Relaxed structures: MgZn2S2Se

Hydrostatic pressure was applied to MgZn2S2Se. The atoms and the lattice relaxed at each pressure.

MgZn2S2Se (P3m1), at 1 GPa, relaxed in PBE (GPAW):
{"group": "P3m1", "cell": {"a": 3.954, "c": 9.706}, "sites": [["Mg", "1a", 0, 0, 0.3233], ["S", "1b", "1/3", "2/3", 0.2384], ["S", "1c", "2/3", "1/3", 0.9221], ["Se", "1a", 0, 0, 0.5894], ["Zn", "1b", "1/3", "2/3", 0.996], ["Zn", "1c", "2/3", "1/3", 0.6808]]}

MgZn2S2Se (P3m1), at 2 GPa, relaxed in PBE (GPAW):
{"group": "P3m1", "cell": {"a": 3.934, "c": 9.659}, "sites": [["Mg", "1a", 0, 0, 0.3235], ["S", "1b", "1/3", "2/3", 0.2384], ["S", "1c", "2/3", "1/3", 0.9222], ["Se", "1a", 0, 0, 0.5892], ["Zn", "1b", "1/3", "2/3", 0.9959], ["Zn", "1c", "2/3", "1/3", 0.6808]]}

MgZn2S2Se (P3m1), at 3 GPa, relaxed in PBE (GPAW):
{"group": "P3m1", "cell": {"a": 3.915, "c": 9.614}, "sites": [["Mg", "1a", 0, 0, 0.3236], ["S", "1b", "1/3", "2/3", 0.2384], ["S", "1c", "2/3", "1/3", 0.9223], ["Se", "1a", 0, 0, 0.5891], ["Zn", "1b", "1/3", "2/3", 0.9958], ["Zn", "1c", "2/3", "1/3", 0.6808]]}

MgZn2S2Se (P3m1), at 4 GPa, relaxed in PBE (GPAW):
{"group": "P3m1", "cell": {"a": 3.897, "c": 9.572}, "sites": [["Mg", "1a", 0, 0, 0.3237], ["S", "1b", "1/3", "2/3", 0.2384], ["S", "1c", "2/3", "1/3", 0.9224], ["Se", "1a", 0, 0, 0.5889], ["Zn", "1b", "1/3", "2/3", 0.9957], ["Zn", "1c", "2/3", "1/3", 0.6809]]}
